Relaxed structures: CoPd

In CoPd at 9 GPa, every Pd atom was replaced by Ni, Ru or Pt. Each began in the structure of CoPd, and the atoms and the lattice relaxed at 9 GPa within its symmetry.

CoPd (R-3m), at 9 GPa, spin-polarized, relaxed in r2SCAN (VASP):
{"group": "R-3m", "cell": {"a": 2.625, "c": 12.664}, "sites": [["Co", "3b", 0, 0, 0.5], ["Pd", "3a", 0, 0, 0]]}

CoPd (R-3m), at 9 GPa, spin-polarized, relaxed in r2SCAN-L (VASP):
{"group": "R-3m", "cell": {"a": 2.631, "c": 12.7}, "sites": [["Co", "3b", 0, 0, 0.5], ["Pd", "3a", 0, 0, 0]]}

CoNi (R-3m), at 9 GPa, spin-polarized, relaxed in r2SCAN (VASP):
{"group": "R-3m", "cell": {"a": 2.422, "c": 12.048}, "sites": [["Co", "3b", 0, 0, 0.5], ["Ni", "3a", 0, 0, 0]]}

CoNi (R-3m), at 9 GPa, spin-polarized, relaxed in PBEsol (VASP):
{"group": "R-3m", "cell": {"a": 2.412, "c": 11.91}, "sites": [["Co", "3b", 0, 0, 0.5], ["Ni", "3a", 0, 0, 0]]}

CoNi (R-3m), at 9 GPa, spin-polarized, relaxed in r2SCAN-L (VASP):
{"group": "R-3m", "cell": {"a": 2.432, "c": 12.039}, "sites": [["Co", "3b", 0, 0, 0.5], ["Ni", "3a", 0, 0, 0]]}

CoRu (R-3m), at 9 GPa, relaxed in r2SCAN (VASP):
{"group": "R-3m", "cell": {"a": 2.56, "c": 12.314}, "sites": [["Co", "3b", 0, 0, 0.5], ["Ru", "3a", 0, 0, 0]]}

CoRu (R-3m), at 9 GPa, relaxed in PBEsol (VASP):
{"group": "R-3m", "cell": {"a": 2.548, "c": 12.258}, "sites": [["Co", "3b", 0, 0, 0.5], ["Ru", "3a", 0, 0, 0]]}

CoRu (R-3m), at 9 GPa, relaxed in r2SCAN-L (VASP):
{"group": "R-3m", "cell": {"a": 2.572, "c": 12.369}, "sites": [["Co", "3b", 0, 0, 0.5], ["Ru", "3a", 0, 0, 0]]}

CoPt (R-3m), at 9 GPa, spin-polarized, relaxed in r2SCAN (VASP):
{"group": "R-3m", "cell": {"a": 2.657, "c": 12.704}, "sites": [["Co", "3b", 0, 0, 0.5], ["Pt", "3a", 0, 0, 0]]}

CoPt (R-3m), at 9 GPa, spin-polarized, relaxed in PBEsol (VASP):
{"group": "R-3m", "cell": {"a": 2.637, "c": 12.586}, "sites": [["Co", "3b", 0, 0, 0.5], ["Pt", "3a", 0, 0, 0]]}

CoPt (R-3m), at 9 GPa, spin-polarized, relaxed in r2SCAN-L (VASP):
{"group": "R-3m", "cell": {"a": 2.667, "c": 12.739}, "sites": [["Co", "3b", 0, 0, 0.5], ["Pt", "3a", 0, 0, 0]]}
